Relaxed structures: ScIn2AlO6

One point defect at a time was put into ScIn2AlO6: In-on-Al antisite; In vacancy (site 1 of 2); In vacancy (site 2 of 2). The perfect cell has 40 atoms. Its lattice was held, and the atoms relaxed.

A neutral In-on-Al antisite in ScIn2AlO6 (R3), 40-atom cell, relaxed in PBEsol (VASP):
{"group": "R3", "cell": {"a": 10.55, "c": 13.986}, "sites": [["Al", "9b", 0.0011, 0.5015, 0.3498], ["In", "3a", 0, 0, 0.131], ["In", "3a", 0, 0, 0.3527], ["In", "3a", 0, 0, 0.6398], ["In", "9b", 0.0076, 0.5015, 0.6395], ["In", "9b", 0.1687, 0.8284, 0.4698], ["O", "9b", 0.0017, 0.8492, 0.2476], ["O", "9b", 0.0022, 0.6888, 0.0816], ["O", "9b", 0.0157, 0.3662, 0.2594], ["O", "9b", 0.0166, 0.8202, 0.59], ["O", "9b", 0.0277, 0.1667, 0.7523], ["O", "9b", 0.1456, 0.4765, 0.7505], ["O", "9b", 0.1707, 0.4814, 0.0869], ["O", "9b", 0.1828, 0.1493, 0.9248], ["Sc", "3a", 0, 0, 0.8542], ["Sc", "9b", 0.0009, 0.4994, 0.8555]]}

A neutral In vacancy (site 1 of 2) in ScIn2AlO6 (R3), 40-atom cell, spin-polarized, relaxed in PBEsol (VASP):
{"group": "R3", "cell": {"a": 10.55, "c": 13.986}, "sites": [["Al", "3a", 0, 0, 0.3498], ["Al", "9b", 0.0003, 0.4955, 0.3507], ["In", "3a", 0, 0, 0.1355], ["In", "9b", 0.0017, 0.5036, 0.6388], ["In", "9b", 0.0026, 0.5002, 0.1299], ["O", "9b", 0.0033, 0.1898, 0.0839], ["O", "9b", 0.0128, 0.3191, 0.5932], ["O", "9b", 0.0143, 0.8648, 0.2587], ["O", "9b", 0.0255, 0.6677, 0.7511], ["O", "9b", 0.0265, 0.1775, 0.7554], ["O", "9b", 0.0275, 0.7997, 0.5893], ["O", "9b", 0.1669, 0.0272, 0.4192], ["O", "9b", 0.1826, 0.1488, 0.9239], ["Sc", "3a", 0, 0, 0.8277], ["Sc", "9b", 0.1655, 0.3336, 0.1884]]}

A neutral In vacancy (site 2 of 2) in ScIn2AlO6 (R3), 40-atom cell, spin-polarized, relaxed in PBEsol (VASP):
{"group": "R3", "cell": {"a": 10.55, "c": 13.986}, "sites": [["Al", "3a", 0, 0, 0.345], ["Al", "9b", 0.0047, 0.5022, 0.3465], ["In", "3a", 0, 0, 0.6336], ["In", "9b", 0.0028, 0.5015, 0.1332], ["In", "9b", 0.0033, 0.5018, 0.6391], ["O", "9b", 0.0142, 0.8606, 0.2681], ["O", "9b", 0.015, 0.3634, 0.2547], ["O", "9b", 0.0154, 0.8172, 0.589], ["O", "9b", 0.0197, 0.1625, 0.7484], ["O", "9b", 0.0278, 0.6712, 0.7516], ["O", "9b", 0.1234, 0.4562, 0.7483], ["O", "9b", 0.1651, 0.0257, 0.4216], ["O", "9b", 0.1821, 0.7001, 0.5903], ["Sc", "3a", 0, 0, 0.8536], ["Sc", "9b", 0.0164, 0.5101, 0.8539]]}
